Relaxed structures: Ir2Co2NiAl5

Films of Ir2Co2NiAl5 with (110) faces were cut to different thicknesses. Each has the bulk's composition, and bare surfaces. Indices refer to the conventional cell of the ordered crystal (P2/m). On the tetragonal axes of the simpler crystal in which Co and Ir aren't told apart, (110) is of the type {101}. The in-plane lattice was held at the bulk's, and all atoms relaxed.

Ir2Co2NiAl5 (P2/m), relaxed in PBEsol:
{"group": "P2/m", "cell": {"a": 6.429, "b": 2.894, "c": 6.596, "beta": 91.77}, "sites": [["Al", "1a", 0, 0, 0], ["Al", "2m", 0.2103, 0, 0.6136], ["Al", "2m", 0.4124, 0, 0.1932], ["Co", "2n", 0.298, 0.5, 0.9086], ["Ir", "2n", 0.1066, 0.5, 0.3036], ["Ni", "1h", 0.5, 0.5, 0.5]]}

The (110) surface of Ir2Co2NiAl5 (P2/m), 5.3 Å film, relaxed in r2SCAN:
20
Lattice="6.5974 0.0051 0 -0.1937 7.058 0 0 0 17.8149" pbc="T T F"
Al 1.163 3.744 6.633
Ir 4.578 6.843 6.693
Al 4.111 2.223 7.022
Co 0.327 5.844 7.142
Ni 3.313 4.608 7.536
Al -0.006 1.182 7.599
Al 2.407 6.995 7.942
Co 5.874 3.529 8.116
Ir 2.015 2.35 8.472
Al 5.146 5.808 8.76
Al 1.26 4.825 9.055
Ir 4.585 1.226 9.343
Co 0.727 0.046 9.699
Al 3.999 3.638 9.873
Al 0.009 2.389 10.216
Ni 3.094 6.025 10.279
Co 6.079 4.79 10.673
Al 2.489 1.353 10.793
Ir 1.828 3.79 11.122
Al 5.243 6.889 11.182

The (110) surface of Ir2Co2NiAl5 (P2/m), 5.3 Å film, relaxed in PBEsol:
20
Lattice="6.5959 0.0002 0 -0.1989 7.0475 0 0 0 17.8149" pbc="T T F"
Al 1.161 3.743 6.636
Ir 4.57 6.826 6.711
Al 4.108 2.217 7.013
Co 0.297 5.835 7.137
Ni 3.329 4.593 7.541
Al -0.002 1.185 7.6
Al 2.383 6.982 7.909
Co 5.861 3.518 8.12
Ir 2.025 2.348 8.476
Al 5.14 5.792 8.776
Al 1.258 4.821 9.039
Ir 4.571 1.217 9.339
Co 0.735 0.047 9.695
Al 4.014 3.631 9.906
Al 0.002 2.38 10.214
Ni 3.068 6.02 10.274
Co 6.1 4.777 10.678
Al 2.488 1.348 10.801
Ir 1.827 3.787 11.104
Al 5.237 6.87 11.179

The (110) surface of Ir2Co2NiAl5 (P2/m), 7.9 Å film, relaxed in r2SCAN:
30
Lattice="6.5974 0.0051 0 -0.1937 7.058 0 0 0 20.4535" pbc="T T F"
Al 1.228 3.746 6.656
Ir 4.544 6.908 6.697
Al 4.083 2.284 6.999
Co 0.396 5.841 7.179
Al 0.021 1.188 7.519
Ni 3.292 4.648 7.556
Al 2.385 6.999 7.919
Co 5.918 3.52 8.124
Ir 1.99 2.348 8.557
Al 5.208 5.795 8.724
Al 1.217 4.79 9.145
Ir 4.622 1.15 9.222
Co 0.704 0.035 9.676
Al 3.99 3.588 9.669
Al 0.002 2.38 10.227
Ni 3.204 5.912 10.227
Al 2.611 1.177 10.785
Co 5.897 4.731 10.777
Ir 1.979 3.616 11.232
Al 5.19 7.033 11.308
Al 1.199 6.028 11.729
Ir 4.611 2.417 11.897
Co 0.683 1.246 12.329
Al 4.022 4.825 12.535
Ni 3.309 0.117 12.898
Al -0.017 3.573 12.934
Co 6.011 5.983 13.274
Al 2.518 2.481 13.455
Al 5.373 1.019 13.798
Ir 1.864 4.916 13.756

The (110) surface of Ir2Co2NiAl5 (P2/m), 7.9 Å film, relaxed in PBEsol:
30
Lattice="6.5959 0.0002 0 -0.1989 7.0475 0 0 0 20.4535" pbc="T T F"
Al 1.231 3.761 6.663
Ir 4.546 6.875 6.72
Al 4.083 2.274 6.997
Co 0.348 5.838 7.18
Al 0.024 1.199 7.515
Ni 3.311 4.638 7.558
Al 2.365 6.979 7.9
Co 5.913 3.51 8.123
Ir 1.996 2.348 8.554
Al 5.199 5.78 8.756
Al 1.211 4.786 9.146
Ir 4.612 1.147 9.226
Co 0.702 0.043 9.663
Al 3.99 3.581 9.676
Al 0 2.377 10.227
Ni 3.199 5.9 10.227
Al 2.606 1.173 10.777
Co 5.894 4.71 10.791
Ir 1.984 3.606 11.228
Al 5.186 7.015 11.307
Al 1.198 6.021 11.698
Ir 4.6 2.406 11.899
Co 0.683 1.243 12.33
Al 4.033 4.822 12.554
Ni 3.285 0.115 12.896
Al -0.024 3.554 12.939
Co 6.05 5.963 13.274
Al 2.513 2.479 13.457
Ir 1.851 4.926 13.734
Al 5.365 0.992 13.79

The (110) surface of Ir2Co2NiAl5 (P2/m), 10.6 Å film, relaxed in r2SCAN:
40
Lattice="6.5974 0.0051 0 -0.1937 7.058 0 0 0 23.0922" pbc="T T F"
Al 1.223 3.764 6.648
Ir 4.527 6.927 6.699
Al 4.087 2.3 6.998
Co 0.415 5.853 7.205
Al 0.019 1.184 7.521
Ni 3.285 4.662 7.558
Al 2.381 7.007 7.933
Co 5.924 3.529 8.127
Ir 1.987 2.358 8.555
Al 5.21 5.8 8.724
Ir 4.617 1.145 9.217
Al 1.231 4.795 9.155
Al 3.988 3.594 9.647
Co 0.69 0.033 9.707
Al 0.005 2.378 10.19
Ni 3.193 5.917 10.233
Al 2.601 1.151 10.761
Co 5.928 4.72 10.786
Ir 1.979 3.591 11.266
Al 5.22 7.024 11.312
Ir 4.623 2.364 11.826
Al 1.188 5.989 11.78
Co 0.674 1.235 12.306
Al 4.001 4.804 12.332
Ni 3.409 0.039 12.859
Al 0 3.572 12.903
Al 2.614 2.361 13.445
Co 5.912 5.923 13.385
Al 5.371 1.16 13.937
Ir 1.985 4.81 13.875
Al 1.392 0.155 14.368
Ir 4.615 3.598 14.537
Co 0.678 2.426 14.965
Al 4.027 6.006 15.159
Ni 3.317 1.293 15.534
Al -0.015 4.767 15.571
Co 6.187 0.103 15.887
Al 2.515 3.656 16.094
Al 5.379 2.192 16.444
Ir 1.881 6.087 16.393

The (110) surface of Ir2Co2NiAl5 (P2/m), 10.6 Å film, relaxed in PBEsol:
40
Lattice="6.5959 0.0002 0 -0.1989 7.0475 0 0 0 23.0922" pbc="T T F"
Al 1.225 3.775 6.657
Ir 4.528 6.891 6.722
Al 4.084 2.287 6.996
Co 0.365 5.848 7.206
Al 0.019 1.192 7.522
Ni 3.299 4.653 7.561
Al 2.358 6.989 7.917
Co 5.916 3.52 8.126
Ir 1.991 2.358 8.557
Al 5.197 5.786 8.757
Ir 4.604 1.142 9.224
Al 1.225 4.793 9.157
Co 0.688 0.039 9.702
Al 3.987 3.587 9.655
Al 0.001 2.374 10.187
Ni 3.179 5.91 10.236
Al 2.592 1.147 10.763
Co 5.931 4.699 10.794
Ir 1.98 3.588 11.263
Al 5.218 7.006 11.313
Ir 4.616 2.354 11.829
Al 1.179 5.983 11.779
Co 0.665 1.243 12.298
Al 4.004 4.795 12.329
Ni 3.417 0.032 12.856
Al -0.001 3.567 12.906
Al 2.609 2.354 13.437
Co 5.908 5.903 13.39
Al 5.371 1.149 13.935
Ir 1.992 4.799 13.868
Al 1.399 0.156 14.335
Ir 4.605 3.584 14.535
Co 0.68 2.421 14.967
Al 4.039 6.001 15.175
Ni 3.297 1.288 15.531
Al -0.019 4.749 15.57
Co 6.231 0.093 15.886
Al 2.512 3.654 16.096
Al 5.371 2.166 16.435
Ir 1.87 6.098 16.37
